Monoclinic Au7Ni3 from first principles

This crystal was modelled from Pd7Ni3 (C2/m) by replacing Pd by Au.

r2SCAN: meta-GGA DFT (VASP), gave the structure
PBEsol: plane-wave DFT (VASP), relaxed for itself
MACE-MPA-0: machine-learned potential, relaxed for itself
N12: plane-wave DFT (VASP), relaxed for itself

Computing times, on virtual CPUs of a shared Intel Xeon server
Method | k-points | One run
r2SCAN (VASP) | 8×8×6 | not given
r2SCAN (GPAW) | 8×8×6 | 11 min on 8 CPUs
PBEsol (VASP) | 8×8×6 | not given
N12 (VASP) | 8×8×6 | not given
MACE-MPA-0 | n/a | under 1 s on 1 CPU
One run is the wall time to compute the 10-atom cell from scratch, at fixed geometry with those k-points, plus any analysis of its bands, orbitals and charges, which differs between methods.

The properties listed below are for a state with no moment on Ni. N12 is a nonseparable gradient functional of the Minnesota family, fitted to molecules and solids. The density of states is a broadened average over interpolated bands, and can be 20% or more from the value at the Fermi level itself.

Property | Method and value
Formation energy (eV/atom) | r2SCAN gives 0.107, PBEsol gives 0.074, MACE-MPA-0 gives 0.100, N12 gives 0.061
Volume per atom (Å³) | r2SCAN gives 15.48, PBEsol gives 15.05, MACE-MPA-0 gives 15.98, N12 gives 15.29
Bulk modulus (GPa) | MACE-MPA-0 gives 141
Density of states at E_F (states/eV per atom) | r2SCAN gives 0.77, PBEsol gives 0.77, N12 gives 0.69

It has no band gap in r2SCAN, and the states at the Fermi level are mainly Ni d.

At 0 K, MACE-MPA-0 finds no imaginary vibration in a supercell of 80 atoms. In r2SCAN it is unstable against its elements.

data_Au7Ni3
_symmetry_space_group_name_H-M 'C2/m'
_symmetry_Int_Tables_number 12
_cell_length_a 14.192
_cell_length_b 4.048
_cell_length_c 5.564
_cell_angle_alpha 90
_cell_angle_beta 104.46
_cell_angle_gamma 90
loop_
_atom_site_label
_atom_site_fract_x
_atom_site_fract_y
_atom_site_fract_z
Ni1 0 0 0
Ni2 0.1997 0 0.6099
Au1 0 0 0.5
Au2 0.2031 0 0.1228
Au3 0.6101 0 0.3288
Au4 0.4046 0 0.1793